Relaxed structures: HfTiO4

In HfTiO4, a fraction x of the Ti atoms was replaced by Zr. Every composition used one cell of 12 atoms with 2 of these sites, and the atoms and the lattice relaxed.

HfTiO4 (Pmmm), unstable to distortion according to a learned potential, relaxed in LAK (VASP):
{"group": "Pmmm", "cell": {"a": 3.119, "b": 6.69, "c": 6.72}, "sites": [["Hf", "1b", 0.5, 0, 0], ["Hf", "1c", 0, 0, 0.5], ["O", "2m", 0, 0.2041, 0], ["O", "2n", 0, 0.3134, 0.5], ["O", "2s", 0.5, 0, 0.3038], ["O", "2t", 0.5, 0.5, 0.1941], ["Ti", "1e", 0, 0.5, 0], ["Ti", "1h", 0.5, 0.5, 0.5]]}

HfTiO4 (Pmmm), unstable to distortion according to a learned potential, relaxed in PBE (CP2K):
{"group": "Pmmm", "cell": {"a": 3.106, "b": 6.694, "c": 6.724}, "sites": [["Hf", "1b", 0.5, 0, 0], ["Hf", "1c", 0, 0, 0.5], ["O", "2m", 0, 0.2035, 0], ["O", "2n", 0, 0.313, 0.5], ["O", "2s", 0.5, 0, 0.3039], ["O", "2t", 0.5, 0.5, 0.1939], ["Ti", "1e", 0, 0.5, 0], ["Ti", "1h", 0.5, 0.5, 0.5]]}

Hf2ZrTiO8 (Pmmm), unstable to distortion according to a learned potential, relaxed in r2SCAN (VASP):
{"group": "Pmmm", "cell": {"a": 3.169, "b": 6.734, "c": 6.778}, "sites": [["Hf", "1b", 0.5, 0, 0], ["Hf", "1e", 0, 0.5, 0], ["O", "2o", 0.5, 0.3051, 0], ["O", "2p", 0.5, 0.2054, 0.5], ["O", "2q", 0, 0, 0.194], ["O", "2r", 0, 0.5, 0.313], ["Ti", "1h", 0.5, 0.5, 0.5], ["Zr", "1c", 0, 0, 0.5]]}

Hf2ZrTiO8 (Pmmm), unstable to distortion according to a learned potential, relaxed in PBEsol (ABINIT):
{"group": "Pmmm", "cell": {"a": 3.156, "b": 6.719, "c": 6.759}, "sites": [["Hf", "1b", 0.5, 0, 0], ["Hf", "1e", 0, 0.5, 0], ["O", "2o", 0.5, 0.3051, 0], ["O", "2p", 0.5, 0.2054, 0.5], ["O", "2q", 0, 0, 0.1945], ["O", "2r", 0, 0.5, 0.3137], ["Ti", "1h", 0.5, 0.5, 0.5], ["Zr", "1c", 0, 0, 0.5]]}

Hf2ZrTiO8 (Pmmm), unstable to distortion according to a learned potential, relaxed in LAK (VASP):
{"group": "Pmmm", "cell": {"a": 3.19, "b": 6.774, "c": 6.82}, "sites": [["Hf", "1b", 0.5, 0, 0], ["Hf", "1e", 0, 0.5, 0], ["O", "2o", 0.5, 0.3054, 0], ["O", "2p", 0.5, 0.2053, 0.5], ["O", "2q", 0, 0, 0.1937], ["O", "2r", 0, 0.5, 0.313], ["Ti", "1h", 0.5, 0.5, 0.5], ["Zr", "1c", 0, 0, 0.5]]}

Hf2ZrTiO8 (Pmmm), unstable to distortion according to a learned potential, relaxed in PBE (CP2K):
{"group": "Pmmm", "cell": {"a": 3.178, "b": 6.777, "c": 6.823}, "sites": [["Hf", "1b", 0.5, 0, 0], ["Hf", "1e", 0, 0.5, 0], ["O", "2o", 0.5, 0.3054, 0], ["O", "2p", 0.5, 0.2053, 0.5], ["O", "2q", 0, 0, 0.1931], ["O", "2r", 0, 0.5, 0.3126], ["Ti", "1h", 0.5, 0.5, 0.5], ["Zr", "1c", 0, 0, 0.5]]}
